Tetragonal Cu4Co4Pt2MnNi from first principles

Cu4Co4Pt2MnNi was built from Fe2Co2PtNi (P4/mmm; itself made from CoFe by substitution) by replacing Fe by Cu, then replacing 50% of the Ni by Mn in an ordered pattern.

Method
r2SCAN: meta-GGA DFT, gave the structure
HSE06: hybrid DFT, relaxed for itself
PBEsol: plane-wave DFT, relaxed for itself

Computing times, on virtual CPUs of a shared AMD EPYC server
Method | k-points | One run
r2SCAN | 8×8×8 | 1.9 min on 2 CPUs
PBEsol | 8×8×8 | 2.3 min on 1 CPU
r2SCAN (second run) | 8×8×8 | 79 s on 2 CPUs
HSE06 | 8×8×8 | 2.6 min on 16 CPUs
PBEsol+DMFT (w2dynamics) | 10×10×10 | not given
One run is the wall time to compute the 12-atom cell from scratch, at fixed geometry with those k-points, plus any analysis of its bands, orbitals and charges, which differs between methods. DMFT's k-points and times are for primitive cells, which can have fewer atoms, and one run covers its bands and all the iterations of its loop.

r2SCAN tends to overstate a metal's moments. The formation energy's elemental references include antiferromagnetic fcc Mn. HSE06 tends to make a metal's bands too wide and its moments too large, so a GGA is often nearer to measurement. Bulk Cu4Co4Pt2MnNi was computed with parallel spins. At its relaxed geometry under PBEsol, the lower of two antiparallel starts ends within 15 meV per magnetic atom, so the true order is left open.

Structure
The crystal is tetragonal (I4/mmm). Its primitive cell in extended XYZ format, in Å:
12
Lattice="2.5974 -2.5974 0 2.5974 2.5974 0 -2.5974 0 10.9123" pbc="T T T"
Cu 0 0 7.236
Cu 2.597 0 7.236
Cu 0 0 3.676
Cu 2.597 0 3.676
Co 1.299 1.299 1.896
Co 1.299 -1.299 1.924
Co 1.299 1.299 9.016
Co 1.299 -1.299 8.989
Mn 1.299 1.299 5.456
Ni 1.299 -1.299 5.456
Pt 0 0 0
Pt 2.597 0 0

Properties
Method | Formation energy (eV/atom) | Spin moment per atom (μB) | Volume per atom (Å³) | Bulk modulus (GPa)
r2SCAN | 0.000 | 1.08 | 12.27 | n/a
HSE06 | −0.165 | 1.21 | 13.16 | n/a
PBEsol | 0.079 | 0.95 | 11.85 | 201

It has no band gap in r2SCAN. It has none in HSE06 either. Dynamical mean-field theory (PBEsol+DMFT in w2dynamics; U = 7.3 eV and J = 0.88 eV on Co d; U = 6 eV and J = 0.76 eV on Mn d; U = 8.5 eV and J = 0.93 eV on Ni d) describes the paramagnet at 600 K. Such results depend on U and J. The paramagnet is a metal whose carriers scatter off the localised d electrons of Mn, so no mass enhancement is given. It has unscreened d moments of up to 3.7 μB.

Stability
At 0 K, r2SCAN finds no imaginary vibration at the zone centre. Its r2SCAN energy of mixing from Cu2Co2PtNi and Cu2Co2PtMn in the P4/mmm structure is −43 meV/atom.